Crystal record: Hf2Ti2Te5SSe2 (P1)

Hf2Ti2Te5SSe2 was modelled from HfTiS3Se (Cm; itself made from HfS2 by substitution) by replacing 83.3% of the S by Te in an ordered pattern.

Method
rev-vdW-DF2: plane-wave DFT (VASP), gave the structure
r2SCAN+D3(BJ): meta-GGA DFT (VASP), relaxed for itself

Computing times, on virtual CPUs of a shared Intel Xeon server
Method | k-points | One run
rev-vdW-DF2 (VASP) | 6×6×5 | 6.1 min on 16 CPUs
r2SCAN+D3(BJ) (VASP) | 6×6×5 | 4 min on 16 CPUs
One run is the wall time to compute the 12-atom cell from scratch, at fixed geometry with those k-points, plus any analysis of its bands, orbitals and charges, which differs between methods.

The formation energy's elemental references include the S8 molecule. The density of states is a broadened average over interpolated bands, and can be 20% or more from the value at the Fermi level itself.

Structure
The crystal is triclinic (P1). Its primitive cell in extended XYZ format, in Å:
12
Lattice="-3.3359 -1.8547 -6.7048 3.1289 1.866 -6.548 6.4592 -3.711 0.1641" pbc="T T T"
Te 2.118 0.014 -8.33
Te -1.176 -1.85 -8.491
Te 5.284 -1.849 -8.342
Te 0.995 -1.841 -4.761
Te 7.429 -1.851 -4.572
S 2.124 -3.714 -7.864
Ti 3.115 -5.516 -6.528
Ti 3.151 -1.91 -6.539
Se 4.112 0.004 -5.076
Se 4.122 -3.703 -4.969
Hf -0.062 -3.706 -6.636
Hf 6.294 -3.708 -6.416

Properties
Property | rev-vdW-DF2 | r2SCAN+D3(BJ)
Formation energy (eV/atom) | −0.957 | n/a
Volume per atom (Å³) | 26.51 | 27.09
Density of states within 0.4 eV of E_F (states/eV per atom) | 0.42 | 0.32

It has no band gap in rev-vdW-DF2.

Stability
Its rev-vdW-DF2 energy of mixing from HfTiS3Se and HfTiTe3Se in the Cm structure is +16 meV/atom.